Relaxed structures: Sc6NiGa5

Films of Sc6NiGa5 with (010) faces were cut to different thicknesses. Each has the bulk's composition, and bare surfaces. Indices refer to the conventional cell of the ordered crystal (Cmmm). On the cubic axes of the simpler crystal in which Ni and Ga aren't told apart, (010) is of the type {110}. The in-plane lattice was held at the bulk's, and all atoms relaxed.

Sc6NiGa5 (Cmmm), relaxed in PBEsol:
{"group": "Cmmm", "cell": {"a": 4.635, "b": 13.885, "c": 6.6}, "sites": [["Ga", "2c", 0, 0.5, 0.5], ["Ga", "4i", 0, 0.1647, 0], ["Ga", "4j", 0, 0.1697, 0.5], ["Ni", "2b", 0, 0.5, 0], ["Sc", "4k", 0, 0, 0.2453], ["Sc", "8n", 0, 0.3371, 0.2445]]}

The (010) surface of Sc6NiGa5 (Cmmm), 6.9 Å film, relaxed in r2SCAN:
12
Lattice="6.6496 0 0 0 4.6802 0 0 0 17.7128" pbc="T T F"
Ga 0 2.34 6.341
Ga 3.325 2.34 6.51
Sc 1.592 0 6.558
Sc 5.058 0 6.558
Ni 0 0 8.856
Ga 3.325 0 8.856
Sc 1.557 2.34 8.856
Sc 5.092 2.34 8.856
Sc 1.592 0 11.155
Sc 5.058 0 11.155
Ga 3.325 2.34 11.203
Ga 0 2.34 11.372

The (010) surface of Sc6NiGa5 (Cmmm), 6.9 Å film, relaxed in PBEsol:
12
Lattice="6.6006 0 0 0 4.6346 0 0 0 17.7128" pbc="T T F"
Ga 0 2.317 6.365
Ga 3.3 2.317 6.543
Sc 1.581 0 6.586
Sc 5.019 0 6.586
Ni 0 0 8.856
Ga 3.3 0 8.856
Sc 1.541 2.317 8.856
Sc 5.06 2.317 8.856
Sc 1.581 0 11.127
Sc 5.019 0 11.127
Ga 3.3 2.317 11.17
Ga 0 2.317 11.348

The (010) surface of Sc6NiGa5 (Cmmm), 13.9 Å film, relaxed in r2SCAN:
24
Lattice="6.6496 0 0 0 4.6802 0 0 0 24.6561" pbc="T T F"
Sc 1.652 0 6.336
Sc 4.997 0 6.336
Ga 0 2.34 6.509
Ga 3.325 2.34 6.495
Ni 0 0 8.176
Ga 3.325 0 8.682
Sc 1.569 2.34 8.854
Sc 5.08 2.34 8.854
Sc 1.639 0 11.027
Sc 5.01 0 11.027
Ga 0 2.34 11.214
Ga 3.325 2.34 11.216
Ga 0 0 13.442
Ga 3.325 0 13.44
Sc 1.639 2.34 13.629
Sc 5.01 2.34 13.629
Sc 1.569 0 15.802
Sc 5.08 0 15.802
Ga 3.325 2.34 15.974
Ni 0 2.34 16.48
Ga 0 0 18.147
Ga 3.325 0 18.161
Sc 1.652 2.34 18.32
Sc 4.997 2.34 18.32

The (010) surface of Sc6NiGa5 (Cmmm), 13.9 Å film, relaxed in PBEsol:
24
Lattice="6.6006 0 0 0 4.6346 0 0 0 24.6561" pbc="T T F"
Sc 1.632 0 6.389
Sc 4.969 0 6.389
Ga 0 2.317 6.566
Ga 3.3 2.317 6.579
Ni 0 0 8.244
Ga 3.3 0 8.696
Sc 1.553 2.317 8.899
Sc 5.048 2.317 8.899
Sc 1.63 0 11.026
Sc 4.971 0 11.026
Ga 3.3 2.317 11.238
Ga 0 2.317 11.252
Ga 0 0 13.404
Ga 3.3 0 13.418
Sc 1.63 2.317 13.631
Sc 4.971 2.317 13.631
Sc 1.553 0 15.757
Sc 5.048 0 15.757
Ga 3.3 2.317 15.96
Ni 0 2.317 16.412
Ga 0 0 18.09
Ga 3.3 0 18.077
Sc 1.632 2.317 18.267
Sc 4.969 2.317 18.267

The (010) surface of Sc6NiGa5 (Cmmm), 20.8 Å film, relaxed in r2SCAN:
36
Lattice="6.6496 0 0 0 4.6802 0 0 0 31.5993" pbc="T T F"
Sc 1.657 0 6.314
Sc 4.993 0 6.314
Ga 3.325 2.34 6.446
Ga 0 2.34 6.47
Ni 0 0 8.152
Ga 3.325 0 8.676
Sc 1.574 2.34 8.809
Sc 5.076 2.34 8.809
Sc 1.631 0 11.019
Sc 5.018 0 11.019
Ga 3.325 2.34 11.145
Ga 0 2.34 11.153
Ga 3.325 0 13.401
Ga 0 0 13.478
Sc 1.64 2.34 13.532
Sc 5.009 2.34 13.532
Sc 1.629 0 15.8
Sc 5.021 0 15.8
Ni 0 2.34 15.8
Ga 3.325 2.34 15.8
Ga 0 0 18.122
Sc 1.64 2.34 18.067
Sc 5.009 2.34 18.067
Ga 3.325 0 18.198
Ga 0 2.34 20.446
Ga 3.325 2.34 20.454
Sc 1.631 0 20.58
Sc 5.018 0 20.58
Sc 1.574 2.34 22.79
Sc 5.076 2.34 22.79
Ga 3.325 0 22.923
Ni 0 0 23.447
Ga 0 2.34 25.129
Ga 3.325 2.34 25.153
Sc 1.657 0 25.286
Sc 4.993 0 25.286

The (010) surface of Sc6NiGa5 (Cmmm), 20.8 Å film, relaxed in PBEsol:
36
Lattice="6.6006 0 0 0 4.6346 0 0 0 31.5993" pbc="T T F"
Sc 1.637 0 6.399
Sc 4.964 0 6.399
Ga 0 2.317 6.56
Ga 3.3 2.317 6.565
Ni 0 0 8.247
Ga 3.3 0 8.725
Sc 1.556 2.317 8.886
Sc 5.044 2.317 8.886
Sc 1.621 0 11.055
Sc 4.98 0 11.055
Ga 0 2.317 11.216
Ga 3.3 2.317 11.196
Ga 3.3 0 13.419
Ga 0 0 13.483
Sc 1.628 2.317 13.558
Sc 4.973 2.317 13.558
Sc 1.613 0 15.8
Sc 4.987 0 15.8
Ni 0 2.317 15.8
Ga 3.3 2.317 15.8
Sc 1.628 2.317 18.042
Sc 4.973 2.317 18.042
Ga 0 0 18.116
Ga 3.3 0 18.18
Ga 0 2.317 20.383
Ga 3.3 2.317 20.403
Sc 1.621 0 20.544
Sc 4.98 0 20.544
Sc 1.556 2.317 22.713
Sc 5.044 2.317 22.713
Ga 3.3 0 22.875
Ni 0 0 23.352
Ga 0 2.317 25.039
Ga 3.3 2.317 25.034
Sc 1.637 0 25.201
Sc 4.964 0 25.201
